Trigonal WHf4C5 from first principles

WHf4C5 was derived from MoSi4C5 (R3m; itself made from SiC by substitution) by replacing Mo by W, then replacing Si by Hf.

The geometry is from r2SCAN (VASP, 520 eV cutoff) under symmetry constraints. Values from PBEsol (VASP) and the machine-learned potential PET-OMAD-S follow a separate relaxation.

Computing times, on virtual CPUs of a shared Intel Xeon server
Method | k-points | One run
r2SCAN (VASP) | 11×11×11 | 4.6 min on 8 CPUs
PBEsol (VASP) | 11×11×11 | 5.2 min on 4 CPUs
PET-OMAD-S | n/a | under 1 s on 1 CPU
One run is the wall time to compute the 10-atom cell from scratch, at fixed geometry with those k-points, plus any analysis of its bands, orbitals and charges, which differs between methods.

The formation energy's elemental references include diamond-cubic C. The density of states is a broadened average over interpolated bands, and can be 20% or more from the value at the Fermi level itself.

Formation energy (eV/atom): r2SCAN gives −0.382, PBEsol gives −0.184, PET-OMAD-S gives −0.161
Volume per atom (Å³): r2SCAN gives 15.03, PBEsol gives 14.76, PET-OMAD-S gives 14.86
Bulk modulus (GPa): PET-OMAD-S gives 171
Density of states at E_F (states/eV per atom): r2SCAN gives 0.38, PBEsol gives 0.49

It has no band gap in r2SCAN, and the states at the Fermi level are mainly W d and Hf d.

At 0 K, PET-OMAD-S finds no imaginary vibration in a supercell of 40 atoms.

The crystal is trigonal (R3m). Its primitive cell in POSCAR format:
WHf4C5
1.0
-1.7884 -3.0977 0
3.5769 0 0
0 2.0651 13.567
C Hf W
5 4 1
Direct
0.2607 0.1303 0.391
0.7944 0.3972 0.1916
0.2046 0.6023 0.8069
0.7359 0.868 0.6039
0.0176 0.0088 0.0264
0.1545 0.0772 0.2317
0.1 0.55 0.65
0.629 0.8145 0.4435
0.9034 0.9517 0.8551
0.6999 0.3499 0.0498